Relaxed structures: Ru4Co7Ni

The amount of Pt in Ru4Co7Ni was varied, by putting it in place of one Ru atom (site 4 of 4) in cells of 36 and 12 atoms. In each cell the atoms and the lattice relaxed.

Pt substituting for Ru (site 4 of 4) in Ru4Co7Ni (P3m1), 8.33% Pt, spin-polarized, relaxed in PBEsol:
{"group": "P31m", "cell": {"a": 4.473, "c": 24.028}, "sites": [["Co", "1a", 0, 0, 0.1293], ["Co", "1a", 0, 0, 0.4577], ["Co", "1a", 0, 0, 0.6189], ["Co", "1a", 0, 0, 0.7875], ["Co", "2b", "1/3", "2/3", 0.1292], ["Co", "2b", "1/3", "2/3", 0.4577], ["Co", "2b", "1/3", "2/3", 0.6189], ["Co", "2b", "1/3", "2/3", 0.7871], ["Co", "3c", 0, 0.6632, 0.05], ["Co", "3c", 0, 0.6667, 0.3785], ["Co", "3c", 0, 0.6669, 0.2091], ["Ni", "3c", 0, 0.6666, 0.5382], ["Pt", "1a", 0, 0, 0.9647], ["Ru", "1a", 0, 0, 0.2938], ["Ru", "2b", "1/3", "2/3", 0.2937], ["Ru", "2b", "1/3", "2/3", 0.9616], ["Ru", "3c", 0, 0.666, 0.8717], ["Ru", "3c", 0, 0.6667, 0.703]]}

Pt substituting for Ru (site 4 of 4) in Ru4Co7Ni (P3m1), 25% Pt, spin-polarized, relaxed in PBEsol (doubtful):
12
Lattice="2.5885 0 0 -1.2942 2.2417 0 0 0 24.199" pbc="T T T"
Co 0 1.494 1.3
Co 1.294 0.747 3.188
Co 0 1.494 5.116
Ru 1.294 0.747 7.14
Co 0 1.494 9.174
Co 1.294 0.747 11.074
Ni 0 1.494 13.007
Co 1.294 0.747 14.943
Ru 0 1.494 16.964
Co 1.294 0.747 18.99
Ru 0 1.494 20.979
Pt 1.294 0.747 23.32
